Computed properties of HfZr3Sn2As2 (P3m1)

This crystal was built from HfZr3Sb2As2 (P3m1) by replacing Sb by Sn.

Method
r2SCAN: meta-GGA DFT (our DFT code), gave the structure
HSEsol: hybrid DFT (our DFT code), relaxed for itself
PBEsol: plane-wave DFT (our DFT code), relaxed for itself
SevenNet-0: machine-learned potential, relaxed for itself

Computing times, on virtual CPUs of a shared AMD EPYC server
Method | k-points | One run
r2SCAN (our DFT code) | 10×10×3 | 89 s on 1 CPU
PBEsol (our DFT code) | 10×10×3 | 55 s on 1 CPU
r2SCAN+SOC (our DFT code) | 10×10×3 | 83 s on 2 CPUs
r2SCAN-L (VASP) | 10×10×3 | not given
HSEsol (our DFT code) | 8×8×3 | 69 s on 6 CPUs
SevenNet-0 | n/a | under 1 s on 1 CPU
One run is the wall time to compute the 8-atom cell from scratch, at fixed geometry with those k-points, plus any analysis of its bands, orbitals and charges, which differs between methods.

r2SCAN: This metal's shear constants change too much with the k-mesh or smearing to give. HSEsol tends to make a metal's bands too wide and its moments too large, so a GGA is often nearer to measurement. HSEsol is HSE06's screened hybrid on PBEsol in place of PBE. The density of states is a broadened average over interpolated bands, and can be 20% or more from the value at the Fermi level itself.

Structure
The crystal is trigonal (P3m1). Its primitive cell in fractional coordinates:
a, b, c = 3.838, 3.838, 13.959 Å; α, β, γ = 90°, 90°, 120°
As 0.6667 0.3333 0.3909
As 0.6667 0.3333 0.8959
Zr 0 0 0.2826
Zr 0.3333 0.6667 0.4988
Zr 0.3333 0.6667 0.787
Sn 0 0 0.6429
Sn 0.3333 0.6667 0.1408
Hf 0 0 0.0013

Stability
At 0 K, PBEsol finds no imaginary vibration at the zone centre, though SevenNet-0 finds a vibration that is very soft or unstable.

Properties
Property | r2SCAN | HSEsol | PBEsol | SevenNet-0
Formation energy (eV/atom) | −0.862 | n/a | −0.816 | −0.809
Volume per atom (Å³) | 22.26 | 21.44 | 21.55 | 22.37
Bulk modulus (GPa) | 108 | n/a | 112 | 104
Density of states at E_F (states/eV per atom) | 0.68 | 0.53 | 0.65 | n/a
Highest phonon at Γ (cm⁻¹) | n/a | n/a | 271 | 198

It has no band gap in r2SCAN. It has none in HSEsol either.